Er12Mn2Sn3 (I4/mmm)

The starting structure is that of Lu12Fe2Pb3 (I4/mmm), with Lu replaced by Er, Fe replaced by Mn, and Pb replaced by Sn.

Method
VASP relaxed the atoms and the lattice in PBE, with PBE PAW potentials (Mn_pv, Sn_d, Er_3), a 520 eV cutoff, Gaussian smearing of 0.1 eV and 4×4×4 k-points along the computed cell's own vectors. The spins are collinear and spin–orbit coupling is left out, so no moment has an orbital part. An atom's moment is the part within a sphere round it, so the atoms' moments needn't add up to the cell's.

Computing times, on virtual CPUs of a shared Intel Xeon server
Method | k-points | Work | Runs | Total CPU time
PBE (VASP) | 4×4×4 | 1 cell of 17 atoms, relaxed | 5 | 4.4 h
A total includes any relaxation, mostly from another method's geometry, and further runs for band edges, spin states, other properties or references, whose cells and meshes can differ.

The 4f electrons of Er are frozen in the core, as in Er³⁺, so no computed moment includes theirs. By Hund's rules the free ion has 9 μB, from spin and orbit together, and a crystal's field can lower that. The PBE formation energy is against the pure elements, each relaxed by the same method, and has no fitted corrections. In a test on known compounds, such values lay typically 0.05 eV per atom from measured enthalpies, and over 0.18 in one case of ten. It doesn't show whether the crystal is stable against other compounds.

Structure
The crystal is tetragonal (I4/mmm). Its 17-atom cell in fractional coordinates:
a, b, c = 8.378, 8.378, 8.378 Å; α, β, γ = 110.16°, 110.16°, 108.1°
Mn 0.3954 0.3954 0
Mn 0.6046 0.6046 0
Sn 0 0 0
Sn 0.5 0 0.5
Sn 0 0.5 0.5
Er 0.3027 0.3027 0.6054
Er 0.6973 0.6973 0.3946
Er 0.3027 0.6973 0
Er 0.6973 0.3027 0
Er 0.4576 0.2121 0.2456
Er 0.5424 0.7879 0.7544
Er 0.9665 0.2121 0.7544
Er 0.2121 0.9665 0.7544
Er 0.0335 0.7879 0.2456
Er 0.7879 0.0335 0.2456
Er 0.2121 0.4576 0.2456
Er 0.7879 0.5424 0.7544

Spin moments in μB, without the 4f electrons of Er, in the same order of atoms:
PBE: 0.01 0.01 0.00 0.00 0.00 0.00 0.00 0.00 0.00 0.00 0.00 0.00 0.00 0.00 0.00 0.00 0.00

Results
Net spin moment of the 17-atom cell, without the 4f electrons of Er: PBE gives 0.01 μB
Formation energy: PBE gives −0.294 eV/atom
Volume: PBE gives 26.62 Å³ per atom

In PBE the state given has no atom with a moment of 0.1 μB or more, and no gap or one of under 0.1 eV. Its spins started with sizes of 4 μB on Mn. The crystal was first relaxed from a start with parallel spins, and one other pattern of signs was then tried at that geometry. That ended with much the same moments as the first. An order that wasn't tried may lie lower. The relaxation kept the symmetry of the atoms and their starting spins. Any distortions of under 0.02 Å were then averaged out.